Relaxed structures: TiNbGaC

One point defect at a time was put into TiNbGaC: C vacancy (next to 6 Nb); Ga vacancy; Nb-on-Ga antisite. The perfect cell has 32 atoms. Its lattice was held, and the atoms relaxed.

TiNbGaC (P-3m1), relaxed in r2SCAN (VASP):
{"group": "P-3m1", "cell": {"a": 3.101, "c": 13.51}, "sites": [["C", "1a", 0, 0, 0], ["C", "1b", 0, 0, 0.5], ["Ga", "2d", "1/3", "2/3", 0.7556], ["Nb", "2d", "1/3", "2/3", 0.4083], ["Ti", "2d", "1/3", "2/3", 0.0844]]}

TiNbGaC (P-3m1), relaxed in PBEsol (VASP):
{"group": "P-3m1", "cell": {"a": 3.078, "c": 13.432}, "sites": [["C", "1a", 0, 0, 0], ["C", "1b", 0, 0, 0.5], ["Ga", "2d", "1/3", "2/3", 0.7558], ["Nb", "2d", "1/3", "2/3", 0.4087], ["Ti", "2d", "1/3", "2/3", 0.0841]]}

A neutral C vacancy (next to 6 Nb) in TiNbGaC (P-3m1), 32-atom cell, relaxed in r2SCAN (VASP):
{"group": "P-3m1", "cell": {"a": 6.201, "c": 13.51}, "sites": [["C", "1a", 0, 0, 0], ["C", "3e", 0, 0.5, 0], ["C", "3f", 0, 0.5, 0.5], ["Ga", "2d", "1/3", "2/3", 0.754], ["Ga", "6i", 0.1687, 0.3373, 0.2439], ["Nb", "2d", "1/3", "2/3", 0.4106], ["Nb", "6i", 0.1658, 0.3316, 0.5928], ["Ti", "2d", "1/3", "2/3", 0.0835], ["Ti", "6i", 0.1667, 0.3333, 0.9151]]}

A neutral C vacancy (next to 6 Nb) in TiNbGaC (P-3m1), 32-atom cell, relaxed in PBEsol (VASP):
{"group": "P-3m1", "cell": {"a": 6.156, "c": 13.432}, "sites": [["C", "1a", 0, 0, 0], ["C", "3e", 0, 0.5, 0], ["C", "3f", 0, 0.5, 0.5], ["Ga", "2d", "1/3", "2/3", 0.7543], ["Ga", "6i", 0.1675, 0.3351, 0.2438], ["Nb", "2d", "1/3", "2/3", 0.4104], ["Nb", "6i", 0.1661, 0.3321, 0.5924], ["Ti", "2d", "1/3", "2/3", 0.0835], ["Ti", "6i", 0.1667, 0.3334, 0.9155]]}

A neutral Ga vacancy in TiNbGaC (P-3m1), 32-atom cell, relaxed in r2SCAN (VASP):
{"group": "P3m1", "cell": {"a": 6.201, "c": 13.51}, "sites": [["C", "1a", 0, 0, 0.507], ["C", "1a", 0, 0, 0.9994], ["C", "3d", 0.5002, 0.0004, 0.996], ["C", "3d", 0.5014, 0.0028, 0.5016], ["Ga", "1c", "2/3", "1/3", 0.2456], ["Ga", "3d", 0.1683, 0.3366, 0.2441], ["Ga", "3d", 0.3206, 0.1603, 0.7547], ["Nb", "1b", "1/3", "2/3", 0.4108], ["Nb", "1c", "2/3", "1/3", 0.5946], ["Nb", "3d", 0.1698, 0.3396, 0.5932], ["Nb", "3d", 0.332, 0.166, 0.4108], ["Ti", "1b", "1/3", "2/3", 0.0807], ["Ti", "1c", "2/3", "1/3", 0.9119], ["Ti", "3d", 0.163, 0.326, 0.9146], ["Ti", "3d", 0.3354, 0.1677, 0.0831]]}

A neutral Ga vacancy in TiNbGaC (P-3m1), 32-atom cell, relaxed in PBEsol (VASP):
{"group": "P3m1", "cell": {"a": 6.156, "c": 13.432}, "sites": [["C", "1c", "2/3", "1/3", 0.5066], ["C", "1c", "2/3", "1/3", 0.9988], ["C", "3d", 0.1668, 0.3335, 0.9964], ["C", "3d", 0.1677, 0.3354, 0.5018], ["Ga", "1b", "1/3", "2/3", 0.2452], ["Ga", "3d", 0.3314, 0.1657, 0.244], ["Ga", "3d", 0.5031, 0.0062, 0.755], ["Nb", "1a", 0, 0, 0.4113], ["Nb", "1b", "1/3", "2/3", 0.5936], ["Nb", "3d", 0.328, 0.164, 0.5931], ["Nb", "3d", 0.5006, 0.0012, 0.4112], ["Ti", "1a", 0, 0, 0.0808], ["Ti", "1b", "1/3", "2/3", 0.9128], ["Ti", "3d", 0.0014, 0.5007, 0.0826], ["Ti", "3d", 0.3389, 0.1694, 0.9143]]}

A neutral Nb-on-Ga antisite in TiNbGaC (P-3m1), 32-atom cell, relaxed in r2SCAN (VASP):
{"group": "P3m1", "cell": {"a": 6.201, "c": 13.51}, "sites": [["C", "1c", "2/3", "1/3", 0.0037], ["C", "1c", "2/3", "1/3", 0.4962], ["C", "3d", 0.1673, 0.3347, 0.0027], ["C", "3d", 0.1683, 0.3365, 0.4982], ["Ga", "1b", "1/3", "2/3", 0.244], ["Ga", "3d", 0.3316, 0.1658, 0.2447], ["Ga", "3d", 0.506, 0.012, 0.7556], ["Nb", "1a", 0, 0, 0.4075], ["Nb", "1a", 0, 0, 0.7509], ["Nb", "1b", "1/3", "2/3", 0.5919], ["Nb", "3d", 0.002, 0.501, 0.4066], ["Nb", "3d", 0.3326, 0.1663, 0.5885], ["Ti", "1a", 0, 0, 0.0872], ["Ti", "1b", "1/3", "2/3", 0.9137], ["Ti", "3d", 0.0016, 0.5008, 0.0867], ["Ti", "3d", 0.3327, 0.1664, 0.9187]]}

A neutral Nb-on-Ga antisite in TiNbGaC (P-3m1), 32-atom cell, relaxed in PBEsol (VASP):
{"group": "P3m1", "cell": {"a": 6.156, "c": 13.432}, "sites": [["C", "1a", 0, 0, 0.0031], ["C", "1a", 0, 0, 0.4971], ["C", "3d", 0.5005, 0.001, 0.0021], ["C", "3d", 0.5014, 0.0028, 0.4986], ["Ga", "1c", "2/3", "1/3", 0.2439], ["Ga", "3d", 0.1672, 0.3345, 0.2445], ["Ga", "3d", 0.3236, 0.1618, 0.7555], ["Nb", "1b", "1/3", "2/3", 0.4082], ["Nb", "1b", "1/3", "2/3", 0.7522], ["Nb", "1c", "2/3", "1/3", 0.5914], ["Nb", "3d", 0.167, 0.3341, 0.5889], ["Nb", "3d", 0.335, 0.1675, 0.4073], ["Ti", "1b", "1/3", "2/3", 0.0865], ["Ti", "1c", "2/3", "1/3", 0.9141], ["Ti", "3d", 0.1667, 0.3334, 0.9183], ["Ti", "3d", 0.3349, 0.1675, 0.086]]}
